Relaxed structures: LuDyFe4

Biaxial strain was applied to LuDyFe4 in the (001) plane. Positive strain is tensile. The atoms and the rest of the lattice relaxed, so that the only stress is the imposed one.

LuDyFe4 (F-43m), -2.4% biaxial strain in the (001) plane, spin-polarized, relaxed in PBEsol (VASP):
{"group": "I-4m2", "cell": {"a": 4.852, "c": 7.221}, "sites": [["Dy", "2a", 0, 0, 0], ["Fe", "8i", 0, 0.2502, 0.3751], ["Lu", "2d", 0, 0.5, 0.75]]}

LuDyFe4 (F-43m), -1.2% biaxial strain in the (001) plane, spin-polarized, relaxed in PBEsol (VASP):
{"group": "I-4m2", "cell": {"a": 4.911, "c": 7.127}, "sites": [["Dy", "2a", 0, 0, 0], ["Fe", "8i", 0, 0.2502, 0.3751], ["Lu", "2d", 0, 0.5, 0.75]]}

LuDyFe4 (F-43m), +1.2% biaxial strain in the (001) plane, spin-polarized, relaxed in PBEsol (VASP):
{"group": "I-4m2", "cell": {"a": 5.031, "c": 6.942}, "sites": [["Dy", "2a", 0, 0, 0], ["Fe", "8i", 0, 0.25, 0.3749], ["Lu", "2d", 0, 0.5, 0.75]]}

LuDyFe4 (F-43m), +2.4% biaxial strain in the (001) plane, spin-polarized, relaxed in PBEsol (VASP):
{"group": "I-4m2", "cell": {"a": 5.09, "c": 6.853}, "sites": [["Dy", "2a", 0, 0, 0], ["Fe", "8i", 0, 0.25, 0.3749], ["Lu", "2d", 0, 0.5, 0.75]]}

LuDyFe4 (F-43m), +2.4% biaxial strain in the (001) plane, other dimensions held, spin-polarized, relaxed in PBEsol (VASP):
{"group": "I-4m2", "cell": {"a": 5.09, "c": 7.03}, "sites": [["Dy", "2a", 0, 0, 0], ["Fe", "8i", 0, 0.25, 0.375], ["Lu", "2d", 0, 0.5, 0.75]]}
